Relaxed structures: PdNi6Cu2Sn3

Hydrostatic pressure was applied to PdNi6Cu2Sn3. The atoms and the lattice relaxed at each pressure.

PdNi6Cu2Sn3 (P-3m1), at 1.5 GPa, relaxed in PBEsol (GPAW):
{"group": "P-3m1", "cell": {"a": 4.18, "c": 10.286}, "sites": [["Cu", "2d", "1/3", "2/3", 0.6614], ["Ni", "2c", 0, 0, 0.2562], ["Ni", "2d", "1/3", "2/3", 0.4134], ["Ni", "2d", "1/3", "2/3", 0.9036], ["Pd", "1a", 0, 0, 0], ["Sn", "1b", 0, 0, 0.5], ["Sn", "2d", "1/3", "2/3", 0.1637]]}

PdNi6Cu2Sn3 (P-3m1), at 3 GPa, relaxed in PBEsol (GPAW):
{"group": "P-3m1", "cell": {"a": 4.169, "c": 10.258}, "sites": [["Cu", "2d", "1/3", "2/3", 0.6615], ["Ni", "2c", 0, 0, 0.2562], ["Ni", "2d", "1/3", "2/3", 0.4135], ["Ni", "2d", "1/3", "2/3", 0.9038], ["Pd", "1a", 0, 0, 0], ["Sn", "1b", 0, 0, 0.5], ["Sn", "2d", "1/3", "2/3", 0.1638]]}

PdNi6Cu2Sn3 (P-3m1), at 4.5 GPa, relaxed in PBEsol (GPAW):
{"group": "P-3m1", "cell": {"a": 4.159, "c": 10.231}, "sites": [["Cu", "2d", "1/3", "2/3", 0.6615], ["Ni", "2c", 0, 0, 0.2562], ["Ni", "2d", "1/3", "2/3", 0.4136], ["Ni", "2d", "1/3", "2/3", 0.904], ["Pd", "1a", 0, 0, 0], ["Sn", "1b", 0, 0, 0.5], ["Sn", "2d", "1/3", "2/3", 0.1639]]}

PdNi6Cu2Sn3 (P-3m1), at 6 GPa, relaxed in PBEsol (GPAW):
{"group": "P-3m1", "cell": {"a": 4.149, "c": 10.205}, "sites": [["Cu", "2d", "1/3", "2/3", 0.6616], ["Ni", "2c", 0, 0, 0.2562], ["Ni", "2d", "1/3", "2/3", 0.4137], ["Ni", "2d", "1/3", "2/3", 0.9041], ["Pd", "1a", 0, 0, 0], ["Sn", "1b", 0, 0, 0.5], ["Sn", "2d", "1/3", "2/3", 0.164]]}
